Relaxed structures: Zr6Ge2N

Biaxial strain was applied to Zr6Ge2N in the (11-20) plane. Positive strain is tensile. Indices refer to the conventional cell of the ordered crystal (P-31m). On the hexagonal axes of the simpler crystal in which Ge and N aren't told apart, (11-20) is of the type {10-10}. The atoms and the rest of the lattice relaxed, so that the only stress is the imposed one.

Zr6Ge2N (P-31m), relaxed in HISS:
{"group": "P-31m", "cell": {"a": 6.223, "c": 5.454}, "sites": [["Ge", "2c", "1/3", "2/3", 0], ["N", "1a", 0, 0, 0], ["Zr", "6k", 0, 0.2976, 0.2635]]}

Zr6Ge2N (P-31m), -2% biaxial strain in the (11-20) plane, relaxed in r2SCAN:
{"group": "C2/m", "cell": {"a": 6.412, "b": 10.618, "c": 5.332, "beta": 92.84}, "sites": [["Ge", "4g", 0, 0.3371, 0], ["N", "2a", 0, 0, 0], ["Zr", "4i", 0.2033, 0.5, 0.7286], ["Zr", "8j", 0.1412, 0.1498, 0.7376]]}

Zr6Ge2N (P-31m), -2% biaxial strain in the (11-20) plane, relaxed in PBEsol:
{"group": "C2/m", "cell": {"a": 6.373, "b": 10.521, "c": 5.263, "beta": 93.0}, "sites": [["Ge", "4g", 0, 0.3381, 0], ["N", "2a", 0, 0, 0], ["Zr", "4i", 0.2055, 0.5, 0.7269], ["Zr", "8j", 0.1404, 0.1491, 0.7378]]}

Zr6Ge2N (P-31m), -2% biaxial strain in the (11-20) plane, relaxed in HSE06:
{"group": "C2/m", "cell": {"a": 6.42, "b": 10.586, "c": 5.323, "beta": 93.74}, "sites": [["Ge", "4g", 0, 0.3381, 0], ["N", "2a", 0, 0, 0], ["Zr", "4i", 0.2038, 0.5, 0.7282], ["Zr", "8j", 0.1388, 0.1499, 0.7395]]}

Zr6Ge2N (P-31m), -2% biaxial strain in the (11-20) plane, relaxed in HISS:
{"group": "C2/m", "cell": {"a": 6.391, "b": 10.564, "c": 5.345, "beta": 93.5}, "sites": [["Ge", "4g", 0, 0.3375, 0], ["N", "2a", 0, 0, 0], ["Zr", "4i", 0.2028, 0.5, 0.7301], ["Zr", "8j", 0.14, 0.1505, 0.7392]]}

Zr6Ge2N (P-31m), -1% biaxial strain in the (11-20) plane, relaxed in r2SCAN:
{"group": "C2/m", "cell": {"a": 6.334, "b": 10.727, "c": 5.389, "beta": 91.61}, "sites": [["Ge", "4g", 0, 0.3351, 0], ["N", "2a", 0, 0, 0], ["Zr", "4i", 0.2022, 0.5, 0.7318], ["Zr", "8j", 0.144, 0.1491, 0.7364]]}

Zr6Ge2N (P-31m), -1% biaxial strain in the (11-20) plane, relaxed in PBEsol:
{"group": "C2/m", "cell": {"a": 6.28, "b": 10.628, "c": 5.318, "beta": 91.51}, "sites": [["Ge", "4g", 0, 0.3355, 0], ["N", "2a", 0, 0, 0], ["Zr", "4i", 0.2044, 0.5, 0.7308], ["Zr", "8j", 0.1436, 0.1482, 0.7361]]}

Zr6Ge2N (P-31m), -1% biaxial strain in the (11-20) plane, relaxed in HSE06:
{"group": "C2/m", "cell": {"a": 6.338, "b": 10.694, "c": 5.378, "beta": 92.46}, "sites": [["Ge", "4g", 0, 0.3357, 0], ["N", "2a", 0, 0, 0], ["Zr", "4i", 0.2019, 0.5, 0.7316], ["Zr", "8j", 0.1413, 0.1489, 0.7383]]}

Zr6Ge2N (P-31m), -1% biaxial strain in the (11-20) plane, relaxed in HISS:
{"group": "C2/m", "cell": {"a": 6.329, "b": 10.672, "c": 5.401, "beta": 92.76}, "sites": [["Ge", "4g", 0, 0.3356, 0], ["N", "2a", 0, 0, 0], ["Zr", "4i", 0.2007, 0.5, 0.7333], ["Zr", "8j", 0.1415, 0.1497, 0.7389]]}

Zr6Ge2N (P-31m), +1% biaxial strain in the (11-20) plane, relaxed in r2SCAN:
{"group": "C2/m", "cell": {"a": 6.194, "b": 10.943, "c": 5.497, "beta": 91.34}, "sites": [["Ge", "4g", 0, 0.3321, 0], ["N", "2a", 0, 0, 0], ["Zr", "4i", 0.2049, 0.5, 0.2616], ["Zr", "8j", 0.1519, 0.1476, 0.2645]]}

Zr6Ge2N (P-31m), +1% biaxial strain in the (11-20) plane, relaxed in PBEsol:
{"group": "C2/m", "cell": {"a": 6.126, "b": 10.843, "c": 5.425, "beta": 91.52}, "sites": [["Ge", "4g", 0, 0.3317, 0], ["N", "2a", 0, 0, 0], ["Zr", "4i", 0.2071, 0.5, 0.2615], ["Zr", "8j", 0.1514, 0.1467, 0.2655]]}

Zr6Ge2N (P-31m), +1% biaxial strain in the (11-20) plane, relaxed in HSE06:
{"group": "C2/m", "cell": {"a": 6.17, "b": 10.91, "c": 5.485, "beta": 91.49}, "sites": [["Ge", "4g", 0, 0.3319, 0], ["N", "2a", 0, 0, 0], ["Zr", "4i", 0.2051, 0.5, 0.2614], ["Zr", "8j", 0.1521, 0.1473, 0.2643]]}

Zr6Ge2N (P-31m), +1% biaxial strain in the (11-20) plane, relaxed in HISS:
{"group": "C2/m", "cell": {"a": 6.153, "b": 10.888, "c": 5.508, "beta": 91.64}, "sites": [["Ge", "4g", 0, 0.3321, 0], ["N", "2a", 0, 0, 0], ["Zr", "4i", 0.2032, 0.5, 0.2618], ["Zr", "8j", 0.153, 0.1478, 0.2629]]}

Zr6Ge2N (P-31m), +2% biaxial strain in the (11-20) plane, relaxed in r2SCAN:
{"group": "C2/m", "cell": {"a": 6.139, "b": 11.052, "c": 5.551, "beta": 92.49}, "sites": [["Ge", "4g", 0, 0.3311, 0], ["N", "2a", 0, 0, 0], ["Zr", "4i", 0.2063, 0.5, 0.2593], ["Zr", "8j", 0.1548, 0.1468, 0.2635]]}

Zr6Ge2N (P-31m), +2% biaxial strain in the (11-20) plane, relaxed in PBEsol:
{"group": "C2/m", "cell": {"a": 6.057, "b": 10.95, "c": 5.481, "beta": 93.47}, "sites": [["Ge", "4g", 0, 0.3303, 0], ["N", "2a", 0, 0, 0], ["Zr", "4i", 0.2112, 0.5, 0.2579], ["Zr", "8j", 0.1567, 0.1459, 0.2649]]}

Zr6Ge2N (P-31m), +2% biaxial strain in the (11-20) plane, relaxed in HSE06:
{"group": "C2/m", "cell": {"a": 6.113, "b": 11.018, "c": 5.539, "beta": 92.65}, "sites": [["Ge", "4g", 0, 0.3309, 0], ["N", "2a", 0, 0, 0], ["Zr", "4i", 0.2055, 0.5, 0.2598], ["Zr", "8j", 0.1547, 0.1463, 0.263]]}

Zr6Ge2N (P-31m), +2% biaxial strain in the (11-20) plane, relaxed in HISS:
{"group": "C2/m", "cell": {"a": 6.101, "b": 10.995, "c": 5.563, "beta": 92.76}, "sites": [["Ge", "4g", 0, 0.3312, 0], ["N", "2a", 0, 0, 0], ["Zr", "4i", 0.2026, 0.5, 0.2617], ["Zr", "8j", 0.1553, 0.1466, 0.261]]}

Zr6Ge2N (P-31m), +2% biaxial strain in the (11-20) plane, other dimensions held, relaxed in r2SCAN:
{"group": "C2/m", "cell": {"a": 6.256, "b": 11.052, "c": 5.551, "beta": 90.0}, "sites": [["Ge", "4g", 0, 0.3322, 0], ["N", "2a", 0, 0, 0], ["Zr", "4i", 0.2013, 0.5, 0.2603], ["Zr", "8j", 0.1474, 0.1468, 0.2609]]}

Zr6Ge2N (P-31m), +2% biaxial strain in the (11-20) plane, other dimensions held, relaxed in PBEsol:
{"group": "C2/m", "cell": {"a": 6.198, "b": 10.95, "c": 5.478, "beta": 90.0}, "sites": [["Ge", "4g", 0, 0.332, 0], ["N", "2a", 0, 0, 0], ["Zr", "4i", 0.2032, 0.5, 0.2604], ["Zr", "8j", 0.146, 0.1456, 0.2611]]}

Zr6Ge2N (P-31m), +2% biaxial strain in the (11-20) plane, other dimensions held, relaxed in HSE06:
{"group": "C2/m", "cell": {"a": 6.237, "b": 11.018, "c": 5.539, "beta": 90.0}, "sites": [["Ge", "4g", 0, 0.3322, 0], ["N", "2a", 0, 0, 0], ["Zr", "4i", 0.2015, 0.5, 0.2604], ["Zr", "8j", 0.1474, 0.1466, 0.2609]]}

Zr6Ge2N (P-31m), +2% biaxial strain in the (11-20) plane, other dimensions held, relaxed in HISS:
{"group": "C2/m", "cell": {"a": 6.224, "b": 10.995, "c": 5.562, "beta": 90.0}, "sites": [["Ge", "4g", 0, 0.3323, 0], ["N", "2a", 0, 0, 0], ["Zr", "4i", 0.1999, 0.5, 0.2602], ["Zr", "8j", 0.1482, 0.1472, 0.2599]]}
